Relaxed structures: SnSi7C8

One point defect at a time was put into SnSi7C8: Si vacancy (site 4 of 7); Si vacancy (site 7 of 7). The perfect cell has 32 atoms. Its lattice was held, and the atoms relaxed.

A neutral Si vacancy (site 4 of 7) in SnSi7C8 (Pm), 32-atom cell, spin-polarized, relaxed in PBEsol (GPAW):
31
Lattice="-6.2824 0 0 -3.1412 5.4474 0.0001 3.1412 -0.0025 -10.3034" pbc="T T T"
C 0 2.82 -10.141
C -3.141 2.989 -10.114
C -4.929 5.361 -10.144
C -1.354 5.361 -10.144
Si 0 2.738 -8.287
Si -3.141 2.784 -8.274
Si -4.739 5.425 -8.298
Si -1.544 5.425 -8.298
C -3.141 0.939 -7.663
C 0 0.894 -7.745
C -4.724 3.638 -7.659
C -1.558 3.638 -7.659
Si -3.141 0.911 -5.766
Si 0 0.892 -5.823
Si -4.716 3.629 -5.787
Si -1.566 3.629 -5.787
C -3.141 2.736 -5.175
C 0 2.706 -5.215
C -4.7 5.435 -5.177
C -1.582 5.435 -5.177
Si -6.282 2.704 -3.329
Si -3.141 2.717 -3.302
Si -7.866 5.418 -3.266
Si -4.698 5.418 -3.266
C -6.282 4.515 -2.866
C -4.715 1.798 -2.776
C -1.567 1.798 -2.776
C -3.141 4.505 -2.583
Sn -4.743 1.832 -0.657
Sn -1.54 1.832 -0.657
Si -3.141 4.452 -0.658

A neutral Si vacancy (site 7 of 7) in SnSi7C8 (Pm), 32-atom cell, relaxed in PBEsol (GPAW):
31
Lattice="-6.2824 0 0 -3.1412 5.4474 0.0001 3.1412 -0.0025 -10.3034" pbc="T T T"
C -4.713 5.348 -10.289
C -1.57 5.348 -10.289
C -3.141 2.886 -10.178
C 0 2.94 -10.064
Si -3.141 2.714 -8.375
Si -4.764 5.417 -8.438
Si -1.518 5.417 -8.438
C -3.141 0.906 -7.735
C 0 0.436 -7.622
C -4.447 3.799 -7.622
C -1.835 3.799 -7.622
Si 0 0.825 -5.768
Si -3.141 0.892 -5.783
Si -4.691 3.636 -5.78
Si -1.592 3.636 -5.78
C 0 2.702 -5.272
C -3.141 2.712 -5.173
C -7.833 5.422 -5.126
C -4.731 5.422 -5.126
Si -6.282 2.731 -3.318
Si -3.141 2.736 -3.294
Si -7.848 5.434 -3.232
Si -4.716 5.434 -3.232
C -4.715 1.824 -2.779
C -1.567 1.824 -2.779
C -6.282 4.527 -2.576
C -3.141 4.538 -2.587
Sn -4.667 1.887 -0.633
Sn -1.616 1.887 -0.633
Si -6.282 4.547 -0.626
Si -3.141 4.532 -0.614
